Zr3SeS2 (R32)

This crystal was modelled from ZrTe (P-6m2) by replacing Te by S, then replacing 33.3% of the S by Se in an ordered pattern.

Method
The geometry is from r2SCAN (our DFT code, 500 eV cutoff) under symmetry constraints. Values from the hybrid HSE06 (our DFT code) and PBEsol (our DFT code) follow a separate relaxation.

Computing times, on virtual CPUs of a shared AMD EPYC server
Method | k-points | One run
r2SCAN (our DFT code) | 8×8×8 | 64 s on 1 CPU
r2SCAN (VASP) | 8×8×8 | not given
PBEsol (our DFT code) | 8×8×8 | 40 s on 1 CPU
r2SCAN+D3(BJ)-ATM (our DFT code) | 8×8×8 | 36 s on 1 CPU
OFR2 (VASP) | 8×8×8 | not given
HSE06 (our DFT code) | 8×8×8 | 81 s on 6 CPUs
One run is the wall time to compute the 6-atom cell from scratch, at fixed geometry with those k-points, plus any analysis of its bands, orbitals and charges, which differs between methods.

The formation energy's elemental references include the S8 molecule.

Structure
The crystal is trigonal (R32). Its primitive cell in JSON:
{"lattice_angstrom": [[3.4988, 3.5189, 0.0], [-1.7494, 3.5189, -3.0301], [-1.7494, 3.5189, 3.0301]], "species": ["Zr", "Zr", "Zr", "Se", "S", "S"], "fractional": [[0.0, 0.0068, 0.9932], [0.3266, 0.3333, 0.3401], [0.6734, 0.6599, 0.6667], [0.5, 0.8333, 0.1667], [0.8318, 0.1652, 0.4985], [0.1682, 0.5015, 0.8348]]}

Zr has 4 S at 2.66 to 2.68 and 2 Se at 2.69 Å.

Stability
At 0 K, r2SCAN finds no imaginary vibration at the zone centre. Its r2SCAN energy of mixing from ZrS and ZrSe in the P-6m2 structure is +20 meV/atom.

Properties
Property | r2SCAN | HSE06 | PBEsol
Formation energy (eV/atom) | −1.758 | −1.746 | −1.684
Volume per atom (Å³) | 18.65 | 18.30 | 18.00
Bulk modulus (GPa) | n/a | 144 | 145
Shear modulus (GPa) | n/a | 93 | 89
Debye temperature from elasticity (K) | n/a | 480 | 469

It has no band gap in r2SCAN. It has none in HSE06 either. The tight-binding model GFN1-xTB disagrees on the shear modulus, giving 33 GPa.